Computed properties of W2GeSi3 (Pm)

The starting structure is that of WSi2 (I4/mmm), with 1/4 of the Si replaced by Ge in one ordered arrangement.

How was it computed?
VASP relaxed the cell in r2SCAN, with PBE PAW potentials (Si, Ge_d, W_sv), a 500 eV cutoff, Gaussian smearing of 0.1 eV. A copy was also relaxed with PBEsol (VASP) and the machine-learned potential SevenNet-l3i5.

Computing times, on virtual CPUs of a shared server
Method | k-points | One run
r2SCAN (VASP) | 7×7×4 | not given
r2SCAN (GPAW) | 7×7×4 | 2.2 min on 8 CPUs
PBEsol (VASP) | 7×7×4 | not given
r2SCAN+rVV10 (VASP) | 7×7×4 | not given
SevenNet-l3i5 | n/a | under 1 s on 1 CPU
One run is the wall time to compute the 12-atom cell from scratch, at fixed geometry with those k-points, plus any analysis of its bands, orbitals and charges, which differs between methods.

The density of states is a broadened average over interpolated bands, and can be 20% or more from the value at the Fermi level itself.

Where are the atoms?
The crystal is monoclinic, Pm (No. 6), with a = 4.563 Å, b = 4.586 Å, c = 7.933 Å, β = 90.3°. Its sites are Si 1a (0.502, 0, 0.168), 1a (0.993, 0, 0.327), 1b (0.741, 1/2, 0.585), 1a (0.497, 0, 0.837), 1b (0.755, 1/2, 0.919), 1b (0.249, 1/2, 0.079); Ge 1b (0.250, 1/2, 0.416), 1a (0.003, 0, 0.667); W 1a (0.001, 0, 0.003), 1b (0.749, 1/2, 0.247), 1a (0.504, 0, 0.498), 1b (0.256, 1/2, 0.754).

What is known of its stability?
At 0 K, SevenNet-l3i5 finds no imaginary vibration in a supercell of 48 atoms.

What does the calculation predict?
Property | r2SCAN | PBEsol | SevenNet-l3i5
Formation energy (eV/atom) | −0.179 | −0.325 | −0.248
Volume per atom (Å³) | 13.83 | 13.76 | 14.14
Bulk modulus (GPa) | n/a | n/a | 220
Density of states within 0.4 eV of E_F (states/eV per atom) | 0.12 | 0.16 | n/a

It has no band gap in r2SCAN, and the states at the Fermi level are mainly W d.